Relaxed structures: ScZrRuCo

Biaxial strain was applied to ScZrRuCo in the (100) plane. Positive strain is tensile. The atoms and the rest of the lattice relaxed, so that the only stress is the imposed one.

ScZrRuCo (P4mm), relaxed in r2SCAN (our DFT code):
{"group": "P4mm", "cell": {"a": 3.205, "c": 6.308}, "sites": [["Co", "1b", 0.5, 0.5, 0.2527], ["Ru", "1b", 0.5, 0.5, 0.743], ["Sc", "1a", 0, 0, 0.9997], ["Zr", "1a", 0, 0, 0.492]]}

ScZrRuCo (P4mm), relaxed in PBEsol (our DFT code):
{"group": "P4mm", "cell": {"a": 3.177, "c": 6.254}, "sites": [["Co", "1b", 0.5, 0.5, 0.2528], ["Ru", "1b", 0.5, 0.5, 0.7438], ["Sc", "1a", 0, 0, 0.9997], ["Zr", "1a", 0, 0, 0.491]]}

ScZrRuCo (P4mm), relaxed in optPBE-vdW (VASP):
{"group": "P4mm", "cell": {"a": 3.222, "c": 6.347}, "sites": [["Co", "1b", 0.5, 0.5, 0.2525], ["Ru", "1b", 0.5, 0.5, 0.7438], ["Sc", "1a", 0, 0, 0.9997], ["Zr", "1a", 0, 0, 0.4914]]}

ScZrRuCo (P4mm), relaxed in HSE06 (our DFT code):
{"group": "P4mm", "cell": {"a": 3.198, "c": 6.31}, "sites": [["Co", "1b", 0.5, 0.5, 0.2524], ["Ru", "1b", 0.5, 0.5, 0.7412], ["Sc", "1a", 0, 0, 0.9992], ["Zr", "1a", 0, 0, 0.4945]]}

ScZrRuCo (P4mm), -2.4% biaxial strain in the (100) plane, relaxed in r2SCAN (our DFT code):
{"group": "Pmm2", "cell": {"a": 3.128, "b": 3.253, "c": 6.157}, "sites": [["Co", "1d", 0.5, 0.5, 0.7492], ["Ru", "1d", 0.5, 0.5, 0.255], ["Sc", "1a", 0, 0, 0.9995], ["Zr", "1a", 0, 0, 0.5088]]}

ScZrRuCo (P4mm), -2.4% biaxial strain in the (100) plane, relaxed in PBEsol (our DFT code):
{"group": "Pmm2", "cell": {"a": 3.101, "b": 3.228, "c": 6.104}, "sites": [["Co", "1d", 0.5, 0.5, 0.7491], ["Ru", "1d", 0.5, 0.5, 0.2542], ["Sc", "1a", 0, 0, 0.9994], ["Zr", "1a", 0, 0, 0.5099]]}

ScZrRuCo (P4mm), -2.4% biaxial strain in the (100) plane, relaxed in optPBE-vdW (VASP):
{"group": "Pmm2", "cell": {"a": 3.145, "b": 3.273, "c": 6.195}, "sites": [["Co", "1d", 0.5, 0.5, 0.7493], ["Ru", "1d", 0.5, 0.5, 0.2544], ["Sc", "1a", 0, 0, 0.9994], ["Zr", "1a", 0, 0, 0.5095]]}

ScZrRuCo (P4mm), -2.4% biaxial strain in the (100) plane, relaxed in HSE06 (our DFT code):
{"group": "Pmm2", "cell": {"a": 3.121, "b": 3.249, "c": 6.158}, "sites": [["Co", "1d", 0.5, 0.5, 0.7495], ["Ru", "1d", 0.5, 0.5, 0.2568], ["Sc", "1a", 0, 0, 0], ["Zr", "1a", 0, 0, 0.5063]]}

ScZrRuCo (P4mm), -1.2% biaxial strain in the (100) plane, relaxed in r2SCAN (our DFT code):
{"group": "Pmm2", "cell": {"a": 3.166, "b": 3.226, "c": 6.232}, "sites": [["Co", "1d", 0.5, 0.5, 0.7483], ["Ru", "1d", 0.5, 0.5, 0.256], ["Sc", "1a", 0, 0, 0.9999], ["Zr", "1a", 0, 0, 0.5084]]}

ScZrRuCo (P4mm), -1.2% biaxial strain in the (100) plane, relaxed in PBEsol (our DFT code):
{"group": "Pmm2", "cell": {"a": 3.139, "b": 3.2, "c": 6.179}, "sites": [["Co", "1d", 0.5, 0.5, 0.7482], ["Ru", "1d", 0.5, 0.5, 0.2552], ["Sc", "1a", 0, 0, 0.9998], ["Zr", "1a", 0, 0, 0.5094]]}

ScZrRuCo (P4mm), -1.2% biaxial strain in the (100) plane, relaxed in optPBE-vdW (VASP):
{"group": "Pmm2", "cell": {"a": 3.184, "b": 3.245, "c": 6.271}, "sites": [["Co", "1d", 0.5, 0.5, 0.7485], ["Ru", "1d", 0.5, 0.5, 0.2553], ["Sc", "1a", 0, 0, 0.9998], ["Zr", "1a", 0, 0, 0.509]]}

ScZrRuCo (P4mm), -1.2% biaxial strain in the (100) plane, relaxed in HSE06 (our DFT code):
{"group": "Pmm2", "cell": {"a": 3.16, "b": 3.229, "c": 6.234}, "sites": [["Co", "1d", 0.5, 0.5, 0.7486], ["Ru", "1d", 0.5, 0.5, 0.2578], ["Sc", "1a", 0, 0, 0.0005], ["Zr", "1a", 0, 0, 0.5057]]}

ScZrRuCo (P4mm), +1.2% biaxial strain in the (100) plane, relaxed in r2SCAN (our DFT code):
{"group": "Pmm2", "cell": {"a": 3.183, "b": 3.243, "c": 6.384}, "sites": [["Co", "1d", 0.5, 0.5, 0.2536], ["Ru", "1d", 0.5, 0.5, 0.7421], ["Sc", "1a", 0, 0, 0.9991], ["Zr", "1a", 0, 0, 0.4926]]}

ScZrRuCo (P4mm), +1.2% biaxial strain in the (100) plane, relaxed in PBEsol (our DFT code):
{"group": "Pmm2", "cell": {"a": 3.155, "b": 3.215, "c": 6.329}, "sites": [["Co", "1d", 0.5, 0.5, 0.2539], ["Ru", "1d", 0.5, 0.5, 0.7428], ["Sc", "1a", 0, 0, 0.9992], ["Zr", "1a", 0, 0, 0.4914]]}

ScZrRuCo (P4mm), +1.2% biaxial strain in the (100) plane, relaxed in optPBE-vdW (VASP):
{"group": "Pmm2", "cell": {"a": 3.201, "b": 3.261, "c": 6.424}, "sites": [["Co", "1d", 0.5, 0.5, 0.2535], ["Ru", "1d", 0.5, 0.5, 0.7429], ["Sc", "1a", 0, 0, 0.9992], ["Zr", "1a", 0, 0, 0.4918]]}

ScZrRuCo (P4mm), +1.2% biaxial strain in the (100) plane, relaxed in HSE06 (our DFT code):
{"group": "Pmm2", "cell": {"a": 3.17, "b": 3.237, "c": 6.385}, "sites": [["Co", "1d", 0.5, 0.5, 0.2532], ["Ru", "1d", 0.5, 0.5, 0.7403], ["Sc", "1a", 0, 0, 0.9986], ["Zr", "1a", 0, 0, 0.4952]]}

ScZrRuCo (P4mm), +2.4% biaxial strain in the (100) plane, relaxed in r2SCAN (our DFT code):
{"group": "Pmm2", "cell": {"a": 3.162, "b": 3.281, "c": 6.46}, "sites": [["Co", "1d", 0.5, 0.5, 0.2546], ["Ru", "1d", 0.5, 0.5, 0.7411], ["Sc", "1a", 0, 0, 0.9985], ["Zr", "1a", 0, 0, 0.4932]]}

ScZrRuCo (P4mm), +2.4% biaxial strain in the (100) plane, relaxed in PBEsol (our DFT code):
{"group": "Pmm2", "cell": {"a": 3.134, "b": 3.253, "c": 6.404}, "sites": [["Co", "1d", 0.5, 0.5, 0.255], ["Ru", "1d", 0.5, 0.5, 0.7419], ["Sc", "1a", 0, 0, 0.9987], ["Zr", "1a", 0, 0, 0.4919]]}

ScZrRuCo (P4mm), +2.4% biaxial strain in the (100) plane, relaxed in optPBE-vdW (VASP):
{"group": "Pmm2", "cell": {"a": 3.18, "b": 3.3, "c": 6.5}, "sites": [["Co", "1d", 0.5, 0.5, 0.2545], ["Ru", "1d", 0.5, 0.5, 0.7419], ["Sc", "1a", 0, 0, 0.9986], ["Zr", "1a", 0, 0, 0.4923]]}

ScZrRuCo (P4mm), +2.4% biaxial strain in the (100) plane, relaxed in HSE06 (our DFT code):
{"group": "Pmm2", "cell": {"a": 3.156, "b": 3.275, "c": 6.461}, "sites": [["Co", "1d", 0.5, 0.5, 0.2543], ["Ru", "1d", 0.5, 0.5, 0.7393], ["Sc", "1a", 0, 0, 0.998], ["Zr", "1a", 0, 0, 0.4958]]}

ScZrRuCo (P4mm), +2.4% biaxial strain in the (100) plane, other dimensions held, relaxed in r2SCAN (our DFT code):
{"group": "Pmm2", "cell": {"a": 3.204, "b": 3.281, "c": 6.46}, "sites": [["Co", "1d", 0.5, 0.5, 0.2551], ["Ru", "1d", 0.5, 0.5, 0.7407], ["Sc", "1a", 0, 0, 0.9982], ["Zr", "1a", 0, 0, 0.4934]]}

ScZrRuCo (P4mm), +2.4% biaxial strain in the (100) plane, other dimensions held, relaxed in PBEsol (our DFT code):
{"group": "Pmm2", "cell": {"a": 3.177, "b": 3.253, "c": 6.404}, "sites": [["Co", "1d", 0.5, 0.5, 0.2557], ["Ru", "1d", 0.5, 0.5, 0.7413], ["Sc", "1a", 0, 0, 0.9983], ["Zr", "1a", 0, 0, 0.4921]]}

ScZrRuCo (P4mm), +2.4% biaxial strain in the (100) plane, other dimensions held, relaxed in optPBE-vdW (VASP):
{"group": "Pmm2", "cell": {"a": 3.222, "b": 3.3, "c": 6.5}, "sites": [["Co", "1d", 0.5, 0.5, 0.2551], ["Ru", "1d", 0.5, 0.5, 0.7415], ["Sc", "1a", 0, 0, 0.9983], ["Zr", "1a", 0, 0, 0.4925]]}

ScZrRuCo (P4mm), +2.4% biaxial strain in the (100) plane, other dimensions held, relaxed in HSE06 (our DFT code):
{"group": "Pmm2", "cell": {"a": 3.198, "b": 3.275, "c": 6.461}, "sites": [["Co", "1d", 0.5, 0.5, 0.2546], ["Ru", "1d", 0.5, 0.5, 0.7389], ["Sc", "1a", 0, 0, 0.9977], ["Zr", "1a", 0, 0, 0.4962]]}
